SrMgSn2O6 (R3)

This crystal was modelled from CdSnO3 (R-3) by replacing 50% of the Cd by Mg in an ordered pattern, then replacing Cd by Sr.

The geometry is from HSE06 (VASP, 520 eV cutoff) under symmetry constraints. Single-point runs followed with mBJ (VASP). Values from r2SCAN (VASP) and the machine-learned potential MACE-MPA-0 follow a separate relaxation.

Computing times, on virtual CPUs of a shared Intel Xeon server
Method | k-points | One run
HSE06 (VASP) | 3×3×3 | 6.2 min on 4 CPUs
r2SCAN (VASP) | 5×5×5 | 3.3 min on 1 CPU
mBJ (VASP) | 5×5×5 | 3.8 min on 1 CPU
MS1 (VASP) | 5×5×5 | 4.2 min on 1 CPU
DD-RSH-CAM (VASP) | 3×3×3 | 2.8 min on 6 CPUs
MACE-MPA-0 | n/a | under 1 s on 1 CPU
One run is the wall time to compute the 10-atom cell from scratch, at fixed geometry with those k-points, plus any analysis of its bands, orbitals and charges, which differs between methods. One run of DD-RSH-CAM (VASP) leaves out the run for its permittivity. Semilocal runs correct the energies, forces and stresses of HSE06 (VASP) for a coarse k-mesh, and a single run's time leaves them out.

The HSE06 k-mesh is coarse, which can put its gap about 0.05 eV off.

Property | HSE06 | r2SCAN | MACE-MPA-0 | mBJ
Band gap (eV) | 4.12 | 3.01 | n/a | 4.33
Formation energy (eV/atom) | −2.195 | −2.376 | −2.272 | n/a
Volume per atom (Å³) | 12.72 | 12.73 | 13.16 | n/a
Bulk modulus (GPa) | n/a | n/a | 116 | n/a
Harmonic-mean electron mass (m_e) | 0.321 | 0.322 | n/a | 0.422
Harmonic-mean hole mass (m_e) | 3.03 | n/a | n/a | 3.68

In HSE06 the gap is indirect; the valence edge is mainly O p; the conduction edge is mainly Sn s and O s. The hybrid DD-RSH-CAM in the program VASP disagrees on the band gap, giving 5.50 eV.

At 0 K, MACE-MPA-0 finds no imaginary vibration in a supercell of 80 atoms.

{"space_group": "R3 (No. 146, hexagonal axes)", "abc_angstrom": [5.471, 5.471, 14.718], "angles": [90, 90, 120], "sites": [["O", "9b", 0.0778, 0.311, 0.2514], ["O", "9b", 0.3477, 0.3275, 0.074], ["Mg", "3a", 0, 0, 0.143], ["Sr", "3a", 0, 0, 0.8769], ["Sn", "3a", 0, 0, 0.3488], ["Sn", "3a", 0, 0, 0.655]]}

Sr has 6 O at 2.39 to 2.65 Å; Mg has 6 O at 2.11 to 2.21 Å; Sn has 6 O at 2.02 to 2.14 Å.